Relaxed structures: GaBN2

One point defect at a time was put into GaBN2: N vacancy (next to 3 B and 1 Ga); B vacancy; B-on-Ga antisite. The perfect cell has 36 atoms. Its lattice was held, and the atoms relaxed.

A neutral N vacancy (next to 3 B and 1 Ga) in GaBN2 (P3m1), 36-atom cell, relaxed in r2SCAN (VASP):
{"group": "R3m", "cell": {"a": 8.66, "c": 14.359}, "sites": [["B", "9b", 0.2006, 0.4012, 0.9476], ["B", "9b", 0.215, 0.1075, 0.9519], ["B", "9b", 0.2195, 0.1097, 0.6165], ["Ga", "3a", 0, 0, 0.1415], ["Ga", "3a", 0, 0, 0.4353], ["Ga", "3a", 0, 0, 0.7788], ["Ga", "18c", 0.0028, 0.3349, 0.7774], ["N", "3a", 0, 0, 0.5748], ["N", "3a", 0, 0, 0.9133], ["N", "9b", 0.2141, 0.1071, 0.0567], ["N", "9b", 0.2206, 0.4411, 0.0488], ["N", "9b", 0.2217, 0.1109, 0.7195], ["N", "18c", 0.0111, 0.3426, 0.5788]]}

A neutral N vacancy (next to 3 B and 1 Ga) in GaBN2 (P3m1), 36-atom cell, relaxed in PBEsol (VASP):
{"group": "R3m", "cell": {"a": 8.62, "c": 14.353}, "sites": [["B", "9b", 0.2008, 0.4016, 0.6142], ["B", "9b", 0.2156, 0.1078, 0.6182], ["B", "9b", 0.2202, 0.1101, 0.2825], ["Ga", "3a", 0, 0, 0.1029], ["Ga", "3a", 0, 0, 0.4456], ["Ga", "3a", 0, 0, 0.808], ["Ga", "18c", 0.0027, 0.3348, 0.4444], ["N", "3a", 0, 0, 0.2419], ["N", "3a", 0, 0, 0.58], ["N", "9b", 0.214, 0.107, 0.7231], ["N", "9b", 0.2207, 0.4415, 0.7153], ["N", "9b", 0.2219, 0.1109, 0.386], ["N", "18c", 0.0104, 0.3415, 0.2458]]}

A neutral B vacancy in GaBN2 (P3m1), 36-atom cell, spin-polarized, relaxed in r2SCAN (VASP):
{"group": "R3m", "cell": {"a": 8.66, "c": 14.359}, "sites": [["B", "3a", 0, 0, 0.5049], ["B", "3a", 0, 0, 0.8388], ["B", "18c", 0.0118, 0.3448, 0.1719], ["Ga", "9b", 0.1074, 0.5537, 0.6665], ["Ga", "9b", 0.1102, 0.2203, 0.6699], ["Ga", "9b", 0.1105, 0.2209, 0.3321], ["N", "3a", 0, 0, 0.2791], ["N", "3a", 0, 0, 0.6093], ["N", "3a", 0, 0, 0.9469], ["N", "9b", 0.0572, 0.5286, 0.7972], ["N", "9b", 0.1098, 0.2197, 0.8023], ["N", "9b", 0.1103, 0.2206, 0.4685], ["N", "18c", 0.0011, 0.331, 0.6098]]}

A neutral B vacancy in GaBN2 (P3m1), 36-atom cell, spin-polarized, relaxed in PBEsol (VASP) (doubtful):
{"group": "R3m", "cell": {"a": 8.62, "c": 14.353}, "sites": [["B", "3a", 0, 0, 0.5042], ["B", "3a", 0, 0, 0.8389], ["B", "18c", 0.0114, 0.3428, 0.1713], ["Ga", "9b", 0.1074, 0.5537, 0.6681], ["Ga", "9b", 0.1095, 0.2189, 0.3325], ["Ga", "9b", 0.1103, 0.2206, 0.6702], ["N", "3a", 0, 0, 0.2752], ["N", "3a", 0, 0, 0.6092], ["N", "3a", 0, 0, 0.9468], ["N", "9b", 0.0578, 0.5289, 0.7975], ["N", "9b", 0.1102, 0.2203, 0.4687], ["N", "9b", 0.1102, 0.2205, 0.8026], ["N", "18c", 0.0009, 0.3313, 0.6096]]}

A neutral B-on-Ga antisite in GaBN2 (P3m1), 36-atom cell, relaxed in r2SCAN (VASP):
{"group": "R3m", "cell": {"a": 8.66, "c": 14.359}, "sites": [["B", "3a", 0, 0, 0.4316], ["B", "9b", 0.2142, 0.1071, 0.2849], ["B", "9b", 0.2217, 0.1109, 0.6131], ["B", "9b", 0.2218, 0.1109, 0.9505], ["Ga", "3a", 0, 0, 0.112], ["Ga", "3a", 0, 0, 0.7779], ["Ga", "18c", 0.0011, 0.3292, 0.4452], ["N", "3a", 0, 0, 0.2461], ["N", "3a", 0, 0, 0.5655], ["N", "3a", 0, 0, 0.9131], ["N", "9b", 0.1945, 0.0972, 0.3935], ["N", "9b", 0.2207, 0.1104, 0.7191], ["N", "9b", 0.2217, 0.4434, 0.7222], ["N", "18c", 0.0026, 0.3353, 0.9137]]}

A neutral B-on-Ga antisite in GaBN2 (P3m1), 36-atom cell, relaxed in PBEsol (VASP):
{"group": "R3m", "cell": {"a": 8.62, "c": 14.353}, "sites": [["B", "3a", 0, 0, 0.0996], ["B", "9b", 0.2147, 0.1074, 0.9515], ["B", "9b", 0.2218, 0.1109, 0.6167], ["B", "9b", 0.222, 0.111, 0.2792], ["Ga", "3a", 0, 0, 0.4448], ["Ga", "3a", 0, 0, 0.7793], ["Ga", "18c", 0.0012, 0.3295, 0.1121], ["N", "3a", 0, 0, 0.2314], ["N", "3a", 0, 0, 0.58], ["N", "3a", 0, 0, 0.9133], ["N", "9b", 0.1945, 0.0973, 0.0603], ["N", "9b", 0.2206, 0.1103, 0.3854], ["N", "9b", 0.2217, 0.4435, 0.3888], ["N", "18c", 0.0026, 0.3351, 0.5806]]}
